Trigonal MgZn5Te6 from first principles

MgZn5Te6 was derived from MgZn5S6 (P3m1; itself made from ZnS by substitution) by replacing S by Te.

The geometry is from PBEsol (VASP, 450 eV cutoff) under symmetry constraints. Single-point runs followed with the hybrid PBE0@PBE (GPAW). Values from the machine-learned potential MACE-MPA-0 follow a separate relaxation.

Computing times, on virtual CPUs of a shared Intel Xeon server
Method | k-points | One run
PBEsol (VASP) | 6×6×1 | not given
GLLB-SC (GPAW) | 6×6×1 | 71 s on 2 CPUs
PBE0@PBE (GPAW) | 4×4×1 | 1.9 min on 4 CPUs
MACE-MPA-0 | n/a | under 1 s on 1 CPU
One run is the wall time to compute the 12-atom cell from scratch, at fixed geometry with those k-points, plus any analysis of its bands, orbitals and charges, which differs between methods.

Spin-orbit coupling is left out of the properties listed below, though the crystal holds Te.

The crystal is trigonal (P3m1). Its primitive cell in POSCAR format:
MgZn5Te6
1.0
4.3236 0 0
-2.1618 3.7443 0
0 0 21.3439
Mg Te Zn
1 6 5
Direct
0.3333 0.6667 0.1681
0.3333 0.6667 0.9534
0.6667 0.3333 0.4626
0.6667 0.3333 0.7901
0.3333 0.6667 0.2988
0 0 0.6266
0 0 0.1169
0.3333 0.6667 0.8303
0.6667 0.3333 0.3396
0.6667 0.3333 0.667
0 0 0.503
0 0 0.9936

Property | Method and value
Band gap (eV) | PBEsol gives 1.25, PBE0@PBE gives 2.92
Formation energy (eV/atom) | PBEsol gives −0.457, MACE-MPA-0 gives −0.558
Volume per atom (Å³) | PBEsol gives 28.79, MACE-MPA-0 gives 30.65
Bulk modulus (GPa) | PBEsol gives 47, MACE-MPA-0 gives 44
Harmonic-mean electron mass (m_e) | PBEsol gives 0.093
Harmonic-mean hole mass (m_e) | PBEsol gives 0.24

In PBEsol the gap is direct; the valence edge is mainly Te p; the conduction edge is mainly Zn s and Te s.

At 0 K, PBEsol finds no imaginary vibration at the zone centre, though PBEsol in the program Quantum ESPRESSO finds a vibration that is very soft or unstable.